Relaxed structures: HfSbSe4

One point defect at a time was put into HfSbSe4: Hf vacancy; Sb-on-Hf antisite. The perfect cell has 36 atoms. Its lattice was held, and the atoms relaxed.

HfSbSe4 (C2/m), relaxed in rVV10:
{"group": "C2/m", "cell": {"a": 13.816, "b": 3.853, "c": 6.937, "beta": 119.4}, "sites": [["Hf", "2a", 0, 0, 0], ["Sb", "2d", 0, 0.5, 0.5], ["Se", "4i", 0.1296, 0.5, 0.9688], ["Se", "4i", 0.1357, 0, 0.448]]}

A neutral Hf vacancy in HfSbSe4 (C2/m), 36-atom cell, relaxed in r2SCAN+D3(BJ):
{"group": "C2/m", "cell": {"a": 14.11, "b": 11.32, "c": 13.509, "beta": 118.75}, "sites": [["Hf", "2c", 0, 0, 0.5], ["Hf", "4g", 0, 0.3264, 0], ["Hf", "4h", 0, 0.3333, 0.5], ["Sb", "4i", 0.0024, 0.5, 0.2489], ["Sb", "8j", 0.0019, 0.1623, 0.7603], ["Se", "4i", 0.1243, 0.5, 0.1431], ["Se", "4i", 0.1245, 0.5, 0.6438], ["Se", "4i", 0.1258, 0, 0.3996], ["Se", "4i", 0.1317, 0, 0.8981], ["Se", "8j", 0.1231, 0.167, 0.6437], ["Se", "8j", 0.1233, 0.1687, 0.1463], ["Se", "8j", 0.1259, 0.3317, 0.3998], ["Se", "8j", 0.1309, 0.3316, 0.9047]]}

A neutral Hf vacancy in HfSbSe4 (C2/m), 36-atom cell, relaxed in rVV10:
{"group": "C2/m", "cell": {"a": 13.971, "b": 11.56, "c": 13.816, "beta": 120.1}, "sites": [["Hf", "2d", 0, 0.5, 0.5], ["Hf", "4g", 0, 0.3356, 0], ["Hf", "4h", 0, 0.169, 0.5], ["Sb", "4i", 0.2478, 0, 0.7443], ["Sb", "8j", 0.2336, 0.1633, 0.2356], ["Se", "4i", 0.014, 0, 0.644], ["Se", "4i", 0.0164, 0.5, 0.1491], ["Se", "4i", 0.2137, 0, 0.0828], ["Se", "4i", 0.2261, 0.5, 0.593], ["Se", "8j", 0.0109, 0.1744, 0.1431], ["Se", "8j", 0.0176, 0.3337, 0.6454], ["Se", "8j", 0.2241, 0.3349, 0.0875], ["Se", "8j", 0.2244, 0.168, 0.5892]]}

A neutral Sb-on-Hf antisite in HfSbSe4 (C2/m), 36-atom cell, relaxed in r2SCAN+D3(BJ):
{"group": "C2/m", "cell": {"a": 14.11, "b": 11.32, "c": 13.509, "beta": 118.75}, "sites": [["Hf", "2c", 0, 0, 0.5], ["Hf", "4g", 0, 0.339, 0], ["Hf", "4h", 0, 0.3339, 0.5], ["Sb", "2a", 0, 0, 0], ["Sb", "4i", 0.0005, 0.5, 0.7483], ["Sb", "8j", 0, 0.1671, 0.2497], ["Se", "4i", 0.1257, 0.5, 0.6423], ["Se", "4i", 0.1276, 0.5, 0.1451], ["Se", "4i", 0.129, 0, 0.4052], ["Se", "4i", 0.1341, 0, 0.9048], ["Se", "8j", 0.1245, 0.1664, 0.6449], ["Se", "8j", 0.1265, 0.172, 0.1441], ["Se", "8j", 0.128, 0.3319, 0.9044], ["Se", "8j", 0.1294, 0.3313, 0.4053]]}

A neutral Sb-on-Hf antisite in HfSbSe4 (C2/m), 36-atom cell, relaxed in rVV10:
{"group": "C2/m", "cell": {"a": 13.971, "b": 11.56, "c": 13.816, "beta": 120.1}, "sites": [["Hf", "2d", 0, 0.5, 0.5], ["Hf", "4g", 0, 0.3393, 0], ["Hf", "4h", 0, 0.1661, 0.5], ["Sb", "2a", 0, 0, 0], ["Sb", "4i", 0.2472, 0, 0.7482], ["Sb", "8j", 0.2492, 0.1673, 0.2493], ["Se", "4i", 0.0139, 0, 0.6447], ["Se", "4i", 0.0145, 0.5, 0.1472], ["Se", "4i", 0.2239, 0.5, 0.5884], ["Se", "4i", 0.2342, 0, 0.092], ["Se", "8j", 0.0155, 0.1756, 0.1481], ["Se", "8j", 0.0164, 0.3333, 0.6457], ["Se", "8j", 0.2241, 0.1675, 0.5881], ["Se", "8j", 0.2243, 0.3326, 0.0893]]}
